Relaxed structures: Sc2InAl3N6

In Sc2InAl3N6, one Al atom in 12 (site 2 of 2) was replaced by B, Si or Ge. All runs used one cell of 48 atoms, in which the atoms and the lattice relaxed.

Sc2InAl3N6 (P-3m1), relaxed in N12 (VASP):
{"group": "P-3m1", "cell": {"a": 3.022, "c": 14.798}, "sites": [["Al", "1a", 0, 0, 0], ["Al", "2d", "1/3", "2/3", 0.6721], ["In", "1b", 0, 0, 0.5], ["N", "2c", 0, 0, 0.2525], ["N", "2d", "1/3", "2/3", 0.4015], ["N", "2d", "1/3", "2/3", 0.9245], ["Sc", "2d", "1/3", "2/3", 0.1639]]}

Sc2InAl3N6 (P-3m1), relaxed in r2SCAN+D3(BJ)-ATM (our DFT code):
{"group": "P-3m1", "cell": {"a": 3.042, "c": 14.893}, "sites": [["Al", "1a", 0, 0, 0], ["Al", "2d", "1/3", "2/3", 0.6712], ["In", "1b", 0, 0, 0.5], ["N", "2c", 0, 0, 0.2532], ["N", "2d", "1/3", "2/3", 0.403], ["N", "2d", "1/3", "2/3", 0.9244], ["Sc", "2d", "1/3", "2/3", 0.1644]]}

B substituting for Al (site 2 of 2) in Sc2InAl3N6 (P-3m1), 1 in 12, relaxed in PBEsol (our DFT code):
{"group": "P3m1", "cell": {"a": 6.097, "c": 14.917}, "sites": [["Al", "1b", "1/3", "2/3", 0.3306], ["Al", "1c", "2/3", "1/3", 0.0046], ["Al", "3d", 0.1674, 0.3349, 0.0007], ["Al", "3d", 0.33, 0.165, 0.329], ["Al", "3d", 0.5107, 0.0214, 0.6623], ["B", "1a", 0, 0, 0.7271], ["In", "1c", "2/3", "1/3", 0.4914], ["In", "3d", 0.1639, 0.3278, 0.5037], ["N", "1a", 0, 0, 0.4004], ["N", "1a", 0, 0, 0.9264], ["N", "1b", "1/3", "2/3", 0.0745], ["N", "1b", "1/3", "2/3", 0.6095], ["N", "1c", "2/3", "1/3", 0.2519], ["N", "1c", "2/3", "1/3", 0.7464], ["N", "3d", 0.007, 0.5035, 0.3998], ["N", "3d", 0.0087, 0.5043, 0.9211], ["N", "3d", 0.1445, 0.289, 0.7467], ["N", "3d", 0.1657, 0.3314, 0.2496], ["N", "3d", 0.3366, 0.1683, 0.074], ["N", "3d", 0.354, 0.177, 0.5884], ["Sc", "1a", 0, 0, 0.1639], ["Sc", "1b", "1/3", "2/3", 0.8286], ["Sc", "3d", 0.0007, 0.5003, 0.1658], ["Sc", "3d", 0.3391, 0.1696, 0.8405]]}

B substituting for Al (site 2 of 2) in Sc2InAl3N6 (P-3m1), 1 in 12, relaxed in N12 (VASP):
{"group": "P3m1", "cell": {"a": 6.053, "c": 14.83}, "sites": [["Al", "1b", "1/3", "2/3", 0.3303], ["Al", "1c", "2/3", "1/3", 0.0045], ["Al", "3d", 0.1674, 0.3348, 0.0006], ["Al", "3d", 0.3298, 0.1649, 0.3287], ["Al", "3d", 0.5114, 0.0229, 0.6624], ["B", "1a", 0, 0, 0.7284], ["In", "1c", "2/3", "1/3", 0.4913], ["In", "3d", 0.1638, 0.3276, 0.5039], ["N", "1a", 0, 0, 0.3995], ["N", "1a", 0, 0, 0.9269], ["N", "1b", "1/3", "2/3", 0.074], ["N", "1b", "1/3", "2/3", 0.6115], ["N", "1c", "2/3", "1/3", 0.2521], ["N", "1c", "2/3", "1/3", 0.7462], ["N", "3d", 0.0069, 0.5035, 0.399], ["N", "3d", 0.0091, 0.5046, 0.9213], ["N", "3d", 0.1437, 0.2875, 0.7467], ["N", "3d", 0.1659, 0.3318, 0.2497], ["N", "3d", 0.3365, 0.1683, 0.0735], ["N", "3d", 0.354, 0.177, 0.5892], ["Sc", "1a", 0, 0, 0.1639], ["Sc", "1b", "1/3", "2/3", 0.8281], ["Sc", "3d", 0.0006, 0.5003, 0.1655], ["Sc", "3d", 0.3391, 0.1696, 0.8407]]}

B substituting for Al (site 2 of 2) in Sc2InAl3N6 (P-3m1), 1 in 12, relaxed in r2SCAN+D3(BJ)-ATM (our DFT code):
{"group": "P3m1", "cell": {"a": 6.089, "c": 14.935}, "sites": [["Al", "1b", "1/3", "2/3", 0.3313], ["Al", "1c", "2/3", "1/3", 0.0049], ["Al", "3d", 0.1673, 0.3347, 0.0008], ["Al", "3d", 0.33, 0.165, 0.3293], ["Al", "3d", 0.5112, 0.0224, 0.6614], ["B", "1a", 0, 0, 0.7274], ["In", "1c", "2/3", "1/3", 0.4909], ["In", "3d", 0.1638, 0.3276, 0.5036], ["N", "1a", 0, 0, 0.4006], ["N", "1a", 0, 0, 0.9266], ["N", "1b", "1/3", "2/3", 0.0742], ["N", "1b", "1/3", "2/3", 0.6085], ["N", "1c", "2/3", "1/3", 0.2524], ["N", "1c", "2/3", "1/3", 0.7454], ["N", "3d", 0.007, 0.5035, 0.4001], ["N", "3d", 0.0083, 0.5041, 0.9215], ["N", "3d", 0.1446, 0.2892, 0.7464], ["N", "3d", 0.1656, 0.3311, 0.2504], ["N", "3d", 0.3366, 0.1683, 0.0737], ["N", "3d", 0.3544, 0.1772, 0.588], ["Sc", "1a", 0, 0, 0.1641], ["Sc", "1b", "1/3", "2/3", 0.8289], ["Sc", "3d", 0.0008, 0.5004, 0.1661], ["Sc", "3d", 0.3395, 0.1697, 0.8403]]}

Si substituting for Al (site 2 of 2) in Sc2InAl3N6 (P-3m1), 1 in 12, relaxed in r2SCAN (our DFT code):
{"group": "P3m1", "cell": {"a": 6.073, "c": 14.962}, "sites": [["Al", "1b", "1/3", "2/3", 0.3274], ["Al", "1c", "2/3", "1/3", 0.0011], ["Al", "3d", 0.1667, 0.3334, 0.0004], ["Al", "3d", 0.3327, 0.1663, 0.3275], ["Al", "3d", 0.501, 0.002, 0.6713], ["In", "1c", "2/3", "1/3", 0.4977], ["In", "3d", 0.1669, 0.3337, 0.4994], ["N", "1a", 0, 0, 0.4041], ["N", "1a", 0, 0, 0.9248], ["N", "1b", "1/3", "2/3", 0.075], ["N", "1b", "1/3", "2/3", 0.5972], ["N", "1c", "2/3", "1/3", 0.2545], ["N", "1c", "2/3", "1/3", 0.7453], ["N", "3d", 0.002, 0.501, 0.924], ["N", "3d", 0.1604, 0.3208, 0.7425], ["N", "3d", 0.1668, 0.3335, 0.2547], ["N", "3d", 0.3238, 0.1619, 0.5992], ["N", "3d", 0.3338, 0.1669, 0.0749], ["N", "3d", 0.5004, 0.0009, 0.4043], ["Sc", "1a", 0, 0, 0.1636], ["Sc", "1b", "1/3", "2/3", 0.8361], ["Sc", "3d", 0, 0.5, 0.1638], ["Sc", "3d", 0.3346, 0.1673, 0.8377], ["Si", "1a", 0, 0, 0.6745]]}

Si substituting for Al (site 2 of 2) in Sc2InAl3N6 (P-3m1), 1 in 12, relaxed in PBEsol (our DFT code):
{"group": "P3m1", "cell": {"a": 6.064, "c": 14.914}, "sites": [["Al", "1b", "1/3", "2/3", 0.3268], ["Al", "1c", "2/3", "1/3", 0.001], ["Al", "3d", 0.1667, 0.3335, 0.0004], ["Al", "3d", 0.3327, 0.1664, 0.3269], ["Al", "3d", 0.501, 0.0019, 0.672], ["In", "1c", "2/3", "1/3", 0.4978], ["In", "3d", 0.1669, 0.3337, 0.4994], ["N", "1a", 0, 0, 0.4035], ["N", "1a", 0, 0, 0.9246], ["N", "1b", "1/3", "2/3", 0.0752], ["N", "1b", "1/3", "2/3", 0.5978], ["N", "1c", "2/3", "1/3", 0.2536], ["N", "1c", "2/3", "1/3", 0.7463], ["N", "3d", 0.0022, 0.5011, 0.9236], ["N", "3d", 0.1604, 0.3207, 0.7435], ["N", "3d", 0.1668, 0.3335, 0.2538], ["N", "3d", 0.323, 0.1615, 0.5999], ["N", "3d", 0.3338, 0.1669, 0.075], ["N", "3d", 0.5005, 0.0009, 0.4038], ["Sc", "1a", 0, 0, 0.1633], ["Sc", "1b", "1/3", "2/3", 0.8361], ["Sc", "3d", 0, 0.5, 0.1635], ["Sc", "3d", 0.3346, 0.1673, 0.8381], ["Si", "1a", 0, 0, 0.6749]]}

Si substituting for Al (site 2 of 2) in Sc2InAl3N6 (P-3m1), 1 in 12, relaxed in N12 (VASP):
{"group": "P3m1", "cell": {"a": 6.018, "c": 14.831}, "sites": [["Al", "1b", "1/3", "2/3", 0.3267], ["Al", "1c", "2/3", "1/3", 0.001], ["Al", "3d", 0.1667, 0.3333, 0.0004], ["Al", "3d", 0.3327, 0.1664, 0.3268], ["Al", "3d", 0.5009, 0.0019, 0.6722], ["In", "1c", "2/3", "1/3", 0.4978], ["In", "3d", 0.1668, 0.3337, 0.4995], ["N", "1a", 0, 0, 0.4026], ["N", "1a", 0, 0, 0.925], ["N", "1b", "1/3", "2/3", 0.0748], ["N", "1b", "1/3", "2/3", 0.5988], ["N", "1c", "2/3", "1/3", 0.2539], ["N", "1c", "2/3", "1/3", 0.7459], ["N", "3d", 0.002, 0.501, 0.9241], ["N", "3d", 0.1602, 0.3204, 0.7431], ["N", "3d", 0.1668, 0.3335, 0.2541], ["N", "3d", 0.323, 0.1615, 0.6008], ["N", "3d", 0.3338, 0.1669, 0.0746], ["N", "3d", 0.5004, 0.0008, 0.4028], ["Sc", "1a", 0, 0, 0.1633], ["Sc", "1b", "1/3", "2/3", 0.8365], ["Sc", "3d", 0, 0.5, 0.1634], ["Sc", "3d", 0.3345, 0.1672, 0.8379], ["Si", "1a", 0, 0, 0.6752]]}

Si substituting for Al (site 2 of 2) in Sc2InAl3N6 (P-3m1), 1 in 12, relaxed in r2SCAN+D3(BJ)-ATM (our DFT code):
{"group": "P3m1", "cell": {"a": 6.058, "c": 14.926}, "sites": [["Al", "1b", "1/3", "2/3", 0.3274], ["Al", "1c", "2/3", "1/3", 0.001], ["Al", "3d", 0.1667, 0.3334, 0.0004], ["Al", "3d", 0.3327, 0.1664, 0.3275], ["Al", "3d", 0.501, 0.0019, 0.6714], ["In", "1c", "2/3", "1/3", 0.4978], ["In", "3d", 0.1669, 0.3337, 0.4993], ["N", "1a", 0, 0, 0.4041], ["N", "1a", 0, 0, 0.9249], ["N", "1b", "1/3", "2/3", 0.075], ["N", "1b", "1/3", "2/3", 0.5972], ["N", "1c", "2/3", "1/3", 0.2545], ["N", "1c", "2/3", "1/3", 0.7453], ["N", "3d", 0.002, 0.501, 0.924], ["N", "3d", 0.1605, 0.3209, 0.7425], ["N", "3d", 0.1668, 0.3335, 0.2547], ["N", "3d", 0.3238, 0.1619, 0.5992], ["N", "3d", 0.3338, 0.1669, 0.0748], ["N", "3d", 0.5004, 0.0009, 0.4043], ["Sc", "1a", 0, 0, 0.1636], ["Sc", "1b", "1/3", "2/3", 0.8361], ["Sc", "3d", 0, 0.5, 0.1638], ["Sc", "3d", 0.3346, 0.1673, 0.8377], ["Si", "1a", 0, 0, 0.6745]]}

Ge substituting for Al (site 2 of 2) in Sc2InAl3N6 (P-3m1), 1 in 12, relaxed in r2SCAN (our DFT code):
{"group": "P3m1", "cell": {"a": 6.094, "c": 14.989}, "sites": [["Al", "1b", "1/3", "2/3", 0.3271], ["Al", "1c", "2/3", "1/3", 0.0014], ["Al", "3d", 0.1666, 0.3332, 0.001], ["Al", "3d", 0.3328, 0.1664, 0.3271], ["Al", "3d", 0.5007, 0.0014, 0.6715], ["Ge", "1a", 0, 0, 0.6735], ["In", "1c", "2/3", "1/3", 0.4963], ["In", "3d", 0.1672, 0.3345, 0.4986], ["N", "1a", 0, 0, 0.404], ["N", "1a", 0, 0, 0.9248], ["N", "1b", "1/3", "2/3", 0.0753], ["N", "1b", "1/3", "2/3", 0.5964], ["N", "1c", "2/3", "1/3", 0.2541], ["N", "1c", "2/3", "1/3", 0.7459], ["N", "3d", 0.0001, 0.5001, 0.4033], ["N", "3d", 0.0009, 0.5004, 0.9248], ["N", "3d", 0.1662, 0.3323, 0.745], ["N", "3d", 0.1666, 0.3332, 0.2543], ["N", "3d", 0.3331, 0.1666, 0.597], ["N", "3d", 0.3335, 0.1667, 0.0752], ["Sc", "1a", 0, 0, 0.1638], ["Sc", "1b", "1/3", "2/3", 0.8379], ["Sc", "3d", 0, 0.5, 0.1639], ["Sc", "3d", 0.3352, 0.1676, 0.8383]]}

Ge substituting for Al (site 2 of 2) in Sc2InAl3N6 (P-3m1), 1 in 12, relaxed in PBEsol (our DFT code):
{"group": "P3m1", "cell": {"a": 6.086, "c": 14.942}, "sites": [["Al", "1b", "1/3", "2/3", 0.3265], ["Al", "1c", "2/3", "1/3", 0.0014], ["Al", "3d", 0.1666, 0.3332, 0.001], ["Al", "3d", 0.3328, 0.1664, 0.3265], ["Al", "3d", 0.5006, 0.0013, 0.6722], ["Ge", "1a", 0, 0, 0.674], ["In", "1c", "2/3", "1/3", 0.4962], ["In", "3d", 0.1672, 0.3345, 0.4986], ["N", "1a", 0, 0, 0.4034], ["N", "1a", 0, 0, 0.9245], ["N", "1b", "1/3", "2/3", 0.0755], ["N", "1b", "1/3", "2/3", 0.597], ["N", "1c", "2/3", "1/3", 0.2531], ["N", "1c", "2/3", "1/3", 0.747], ["N", "3d", 0.0002, 0.5001, 0.4026], ["N", "3d", 0.0009, 0.5004, 0.9245], ["N", "3d", 0.1664, 0.3327, 0.7461], ["N", "3d", 0.1666, 0.3332, 0.2533], ["N", "3d", 0.3333, 0.1666, 0.5976], ["N", "3d", 0.3335, 0.1667, 0.0754], ["Sc", "1a", 0, 0, 0.1635], ["Sc", "1b", "1/3", "2/3", 0.8382], ["Sc", "3d", 0, 0.5, 0.1636], ["Sc", "3d", 0.3352, 0.1676, 0.8386]]}

Ge substituting for Al (site 2 of 2) in Sc2InAl3N6 (P-3m1), 1 in 12, relaxed in N12 (VASP):
{"group": "P3m1", "cell": {"a": 6.039, "c": 14.86}, "sites": [["Al", "1b", "1/3", "2/3", 0.3264], ["Al", "1c", "2/3", "1/3", 0.0013], ["Al", "3d", 0.1666, 0.3332, 0.0009], ["Al", "3d", 0.3329, 0.1664, 0.3264], ["Al", "3d", 0.5007, 0.0013, 0.6723], ["Ge", "1a", 0, 0, 0.6745], ["In", "1c", "2/3", "1/3", 0.4963], ["In", "3d", 0.1672, 0.3345, 0.4987], ["N", "1a", 0, 0, 0.4026], ["N", "1a", 0, 0, 0.9248], ["N", "1b", "1/3", "2/3", 0.075], ["N", "1b", "1/3", "2/3", 0.5981], ["N", "1c", "2/3", "1/3", 0.2536], ["N", "1c", "2/3", "1/3", 0.7465], ["N", "3d", 0.0001, 0.5001, 0.4019], ["N", "3d", 0.0009, 0.5004, 0.9248], ["N", "3d", 0.1663, 0.3326, 0.7456], ["N", "3d", 0.1666, 0.3332, 0.2537], ["N", "3d", 0.3333, 0.1666, 0.5986], ["N", "3d", 0.3335, 0.1667, 0.0749], ["Sc", "1a", 0, 0, 0.1634], ["Sc", "1b", "1/3", "2/3", 0.8381], ["Sc", "3d", 0, 0.5, 0.1635], ["Sc", "3d", 0.3352, 0.1676, 0.8386]]}

Ge substituting for Al (site 2 of 2) in Sc2InAl3N6 (P-3m1), 1 in 12, relaxed in r2SCAN+D3(BJ)-ATM (our DFT code):
{"group": "P3m1", "cell": {"a": 6.079, "c": 14.954}, "sites": [["Al", "1b", "1/3", "2/3", 0.3271], ["Al", "1c", "2/3", "1/3", 0.0014], ["Al", "3d", 0.1666, 0.3332, 0.001], ["Al", "3d", 0.3328, 0.1664, 0.3271], ["Al", "3d", 0.5007, 0.0013, 0.6715], ["Ge", "1a", 0, 0, 0.6735], ["In", "1c", "2/3", "1/3", 0.4963], ["In", "3d", 0.1672, 0.3345, 0.4986], ["N", "1a", 0, 0, 0.404], ["N", "1a", 0, 0, 0.9248], ["N", "1b", "1/3", "2/3", 0.0753], ["N", "1b", "1/3", "2/3", 0.5965], ["N", "1c", "2/3", "1/3", 0.2541], ["N", "1c", "2/3", "1/3", 0.7459], ["N", "3d", 0.0001, 0.5, 0.4033], ["N", "3d", 0.0009, 0.5004, 0.9248], ["N", "3d", 0.1662, 0.3323, 0.7449], ["N", "3d", 0.1666, 0.3332, 0.2543], ["N", "3d", 0.3331, 0.1665, 0.597], ["N", "3d", 0.3335, 0.1667, 0.0751], ["Sc", "1a", 0, 0, 0.1638], ["Sc", "1b", "1/3", "2/3", 0.8379], ["Sc", "3d", 0, 0.5, 0.1639], ["Sc", "3d", 0.3352, 0.1676, 0.8383]]}
